Relaxed structures: SrHfO3

A uniaxial stress strained SrHfO3 along [100]. Positive strain is tensile. Indices refer to the conventional cell of the ordered crystal (Imma). The atoms and the rest of the lattice relaxed, so that the only stress is the imposed one.

SrHfO3 (Imma), relaxed in AM05 (SIESTA):
{"group": "Imma", "cell": {"a": 5.769, "b": 8.118, "c": 5.796}, "sites": [["Hf", "4a", 0, 0, 0], ["O", "4e", 0, 0.25, 0.0732], ["O", "8g", 0.25, 0.0398, 0.75], ["Sr", "4e", 0, 0.25, 0.5081]]}

SrHfO3 (Imma), -1% uniaxial strain along [100], relaxed in PBEsol (VASP):
{"group": "Imma", "cell": {"a": 5.698, "b": 8.097, "c": 5.797}, "sites": [["Hf", "4a", 0, 0, 0], ["O", "4e", 0, 0.25, 0.0773], ["O", "8g", 0.25, 0.0423, 0.75], ["Sr", "4e", 0, 0.25, 0.5086]]}

SrHfO3 (Imma), -1% uniaxial strain along [100], relaxed in AM05 (SIESTA):
{"group": "Imma", "cell": {"a": 5.712, "b": 8.128, "c": 5.815}, "sites": [["Hf", "4a", 0, 0, 0], ["O", "4e", 0, 0.25, 0.0737], ["O", "8g", 0.25, 0.0402, 0.75], ["Sr", "4e", 0, 0.25, 0.5075]]}

SrHfO3 (Imma), -0.5% uniaxial strain along [100], relaxed in PBEsol (VASP):
{"group": "Imma", "cell": {"a": 5.727, "b": 8.092, "c": 5.787}, "sites": [["Hf", "4a", 0, 0, 0], ["O", "4e", 0, 0.25, 0.0771], ["O", "8g", 0.25, 0.0421, 0.75], ["Sr", "4e", 0, 0.25, 0.5089]]}

SrHfO3 (Imma), -0.5% uniaxial strain along [100], relaxed in AM05 (SIESTA):
{"group": "Imma", "cell": {"a": 5.741, "b": 8.123, "c": 5.805}, "sites": [["Hf", "4a", 0, 0, 0], ["O", "4e", 0, 0.25, 0.0735], ["O", "8g", 0.25, 0.04, 0.75], ["Sr", "4e", 0, 0.25, 0.5078]]}

SrHfO3 (Imma), +0.5% uniaxial strain along [100], relaxed in PBEsol (VASP):
{"group": "Imma", "cell": {"a": 5.785, "b": 8.083, "c": 5.767}, "sites": [["Hf", "4a", 0, 0, 0], ["O", "4e", 0, 0.25, 0.0768], ["O", "8g", 0.25, 0.0417, 0.75], ["Sr", "4e", 0, 0.25, 0.5095]]}

SrHfO3 (Imma), +0.5% uniaxial strain along [100], relaxed in AM05 (SIESTA):
{"group": "Imma", "cell": {"a": 5.798, "b": 8.114, "c": 5.786}, "sites": [["Hf", "4a", 0, 0, 0], ["O", "4e", 0, 0.25, 0.073], ["O", "8g", 0.25, 0.0395, 0.75], ["Sr", "4e", 0, 0.25, 0.5084]]}

SrHfO3 (Imma), +1% uniaxial strain along [100], relaxed in PBEsol (VASP):
{"group": "Imma", "cell": {"a": 5.813, "b": 8.078, "c": 5.757}, "sites": [["Hf", "4a", 0, 0, 0], ["O", "4e", 0, 0.25, 0.0766], ["O", "8g", 0.25, 0.0415, 0.75], ["Sr", "4e", 0, 0.25, 0.5098]]}

SrHfO3 (Imma), +1% uniaxial strain along [100], relaxed in AM05 (SIESTA):
{"group": "Imma", "cell": {"a": 5.827, "b": 8.109, "c": 5.777}, "sites": [["Hf", "4a", 0, 0, 0], ["O", "4e", 0, 0.25, 0.0727], ["O", "8g", 0.25, 0.0393, 0.75], ["Sr", "4e", 0, 0.25, 0.5086]]}

SrHfO3 (Imma), +1% uniaxial strain along [100], other dimensions held, relaxed in PBEsol (VASP):
{"group": "Imma", "cell": {"a": 5.813, "b": 8.088, "c": 5.777}, "sites": [["Hf", "4a", 0, 0, 0], ["O", "4e", 0, 0.25, 0.0761], ["O", "8g", 0.25, 0.0411, 0.75], ["Sr", "4e", 0, 0.25, 0.5095]]}

SrHfO3 (Imma), +1% uniaxial strain along [100], other dimensions held, relaxed in AM05 (SIESTA):
{"group": "Imma", "cell": {"a": 5.827, "b": 8.119, "c": 5.796}, "sites": [["Hf", "4a", 0, 0, 0], ["O", "4e", 0, 0.25, 0.0723], ["O", "8g", 0.25, 0.039, 0.75], ["Sr", "4e", 0, 0.25, 0.5084]]}
